Relaxed structures: AlAsSiS

Biaxial strain was applied to AlAsSiS in the (0001) plane. Positive strain is tensile. Indices refer to the conventional cell of the ordered crystal (P3m1). The atoms and the rest of the lattice relaxed, so that the only stress is the imposed one.

AlAsSiS (P3m1), relaxed in HSE06+D3 (VASP):
{"group": "P3m1", "cell": {"a": 3.628, "c": 8.027}, "sites": [["Al", "1a", 0, 0, 0.9868], ["As", "1b", "1/3", "2/3", 0.4256], ["S", "1c", "2/3", "1/3", 0.8648], ["Si", "1a", 0, 0, 0.2891]]}

AlAsSiS (P3m1), relaxed in rev-vdW-DF2 (VASP):
{"group": "P3m1", "cell": {"a": 3.66, "c": 7.806}, "sites": [["Al", "1a", 0, 0, 0.9814], ["As", "1b", "1/3", "2/3", 0.4377], ["S", "1c", "2/3", "1/3", 0.8539], ["Si", "1a", 0, 0, 0.2933]]}

AlAsSiS (P3m1), relaxed in PBEsol+D3(BJ) (GPAW):
{"group": "P3m1", "cell": {"a": 3.606, "c": 7.513}, "sites": [["Al", "1a", 0, 0, 0.9771], ["As", "1b", "1/3", "2/3", 0.4478], ["S", "1c", "2/3", "1/3", 0.8428], ["Si", "1a", 0, 0, 0.2986]]}

AlAsSiS (P3m1), -1% biaxial strain in the (0001) plane, relaxed in HSE06+D3 (VASP):
{"group": "P3m1", "cell": {"a": 3.592, "c": 8.073}, "sites": [["Al", "1a", 0, 0, 0.9878], ["As", "1b", "1/3", "2/3", 0.4261], ["S", "1c", "2/3", "1/3", 0.8639], ["Si", "1a", 0, 0, 0.2886]]}

AlAsSiS (P3m1), -1% biaxial strain in the (0001) plane, relaxed in rev-vdW-DF2 (VASP):
{"group": "P3m1", "cell": {"a": 3.624, "c": 7.87}, "sites": [["Al", "1a", 0, 0, 0.9828], ["As", "1b", "1/3", "2/3", 0.4373], ["S", "1c", "2/3", "1/3", 0.8538], ["Si", "1a", 0, 0, 0.2924]]}

AlAsSiS (P3m1), -1% biaxial strain in the (0001) plane, relaxed in r2SCAN+D3(BJ) (VASP):
{"group": "P3m1", "cell": {"a": 3.596, "c": 7.902}, "sites": [["Al", "1a", 0, 0, 0.9845], ["As", "1b", "1/3", "2/3", 0.4319], ["S", "1c", "2/3", "1/3", 0.8587], ["Si", "1a", 0, 0, 0.2912]]}

AlAsSiS (P3m1), -0.5% biaxial strain in the (0001) plane, relaxed in HSE06+D3 (VASP):
{"group": "P3m1", "cell": {"a": 3.61, "c": 8.053}, "sites": [["Al", "1a", 0, 0, 0.9873], ["As", "1b", "1/3", "2/3", 0.4258], ["S", "1c", "2/3", "1/3", 0.8644], ["Si", "1a", 0, 0, 0.2888]]}

AlAsSiS (P3m1), -0.5% biaxial strain in the (0001) plane, relaxed in rev-vdW-DF2 (VASP):
{"group": "P3m1", "cell": {"a": 3.642, "c": 7.838}, "sites": [["Al", "1a", 0, 0, 0.9821], ["As", "1b", "1/3", "2/3", 0.4375], ["S", "1c", "2/3", "1/3", 0.8539], ["Si", "1a", 0, 0, 0.2928]]}

AlAsSiS (P3m1), -0.5% biaxial strain in the (0001) plane, relaxed in r2SCAN+D3(BJ) (VASP):
{"group": "P3m1", "cell": {"a": 3.614, "c": 7.875}, "sites": [["Al", "1a", 0, 0, 0.9839], ["As", "1b", "1/3", "2/3", 0.4318], ["S", "1c", "2/3", "1/3", 0.859], ["Si", "1a", 0, 0, 0.2915]]}

AlAsSiS (P3m1), +0.5% biaxial strain in the (0001) plane, relaxed in HSE06+D3 (VASP):
{"group": "P3m1", "cell": {"a": 3.646, "c": 7.991}, "sites": [["Al", "1a", 0, 0, 0.9861], ["As", "1b", "1/3", "2/3", 0.4258], ["S", "1c", "2/3", "1/3", 0.8649], ["Si", "1a", 0, 0, 0.2895]]}

AlAsSiS (P3m1), +0.5% biaxial strain in the (0001) plane, relaxed in rev-vdW-DF2 (VASP):
{"group": "P3m1", "cell": {"a": 3.678, "c": 7.781}, "sites": [["Al", "1a", 0, 0, 0.9808], ["As", "1b", "1/3", "2/3", 0.4375], ["S", "1c", "2/3", "1/3", 0.8545], ["Si", "1a", 0, 0, 0.2936]]}

AlAsSiS (P3m1), +0.5% biaxial strain in the (0001) plane, relaxed in r2SCAN+D3(BJ) (VASP):
{"group": "P3m1", "cell": {"a": 3.651, "c": 7.819}, "sites": [["Al", "1a", 0, 0, 0.9826], ["As", "1b", "1/3", "2/3", 0.4319], ["S", "1c", "2/3", "1/3", 0.8596], ["Si", "1a", 0, 0, 0.2923]]}

AlAsSiS (P3m1), +1% biaxial strain in the (0001) plane, relaxed in HSE06+D3 (VASP):
{"group": "P3m1", "cell": {"a": 3.664, "c": 7.96}, "sites": [["Al", "1a", 0, 0, 0.9854], ["As", "1b", "1/3", "2/3", 0.426], ["S", "1c", "2/3", "1/3", 0.865], ["Si", "1a", 0, 0, 0.29]]}

AlAsSiS (P3m1), +1% biaxial strain in the (0001) plane, relaxed in rev-vdW-DF2 (VASP):
{"group": "P3m1", "cell": {"a": 3.697, "c": 7.738}, "sites": [["Al", "1a", 0, 0, 0.9798], ["As", "1b", "1/3", "2/3", 0.4382], ["S", "1c", "2/3", "1/3", 0.854], ["Si", "1a", 0, 0, 0.2943]]}

AlAsSiS (P3m1), +1% biaxial strain in the (0001) plane, relaxed in r2SCAN+D3(BJ) (VASP):
{"group": "P3m1", "cell": {"a": 3.669, "c": 7.787}, "sites": [["Al", "1a", 0, 0, 0.9818], ["As", "1b", "1/3", "2/3", 0.4321], ["S", "1c", "2/3", "1/3", 0.8597], ["Si", "1a", 0, 0, 0.2927]]}

AlAsSiS (P3m1), +1% biaxial strain in the (0001) plane, relaxed in PBEsol+D3(BJ) (GPAW):
{"group": "P3m1", "cell": {"a": 3.642, "c": 7.441}, "sites": [["Al", "1a", 0, 0, 0.9754], ["As", "1b", "1/3", "2/3", 0.4485], ["S", "1c", "2/3", "1/3", 0.8427], ["Si", "1a", 0, 0, 0.2997]]}

AlAsSiS (P3m1), +1% biaxial strain in the (0001) plane, other dimensions held, relaxed in HSE06+D3 (VASP):
{"group": "P3m1", "cell": {"a": 3.664, "c": 8.023}, "sites": [["Al", "1a", 0, 0, 0.9867], ["As", "1b", "1/3", "2/3", 0.4236], ["S", "1c", "2/3", "1/3", 0.8674], ["Si", "1a", 0, 0, 0.2886]]}

AlAsSiS (P3m1), +1% biaxial strain in the (0001) plane, other dimensions held, relaxed in rev-vdW-DF2 (VASP):
{"group": "P3m1", "cell": {"a": 3.697, "c": 7.805}, "sites": [["Al", "1a", 0, 0, 0.9811], ["As", "1b", "1/3", "2/3", 0.436], ["S", "1c", "2/3", "1/3", 0.8561], ["Si", "1a", 0, 0, 0.2931]]}

AlAsSiS (P3m1), +1% biaxial strain in the (0001) plane, other dimensions held, relaxed in r2SCAN+D3(BJ) (VASP):
{"group": "P3m1", "cell": {"a": 3.669, "c": 7.847}, "sites": [["Al", "1a", 0, 0, 0.983], ["As", "1b", "1/3", "2/3", 0.4301], ["S", "1c", "2/3", "1/3", 0.8615], ["Si", "1a", 0, 0, 0.2917]]}
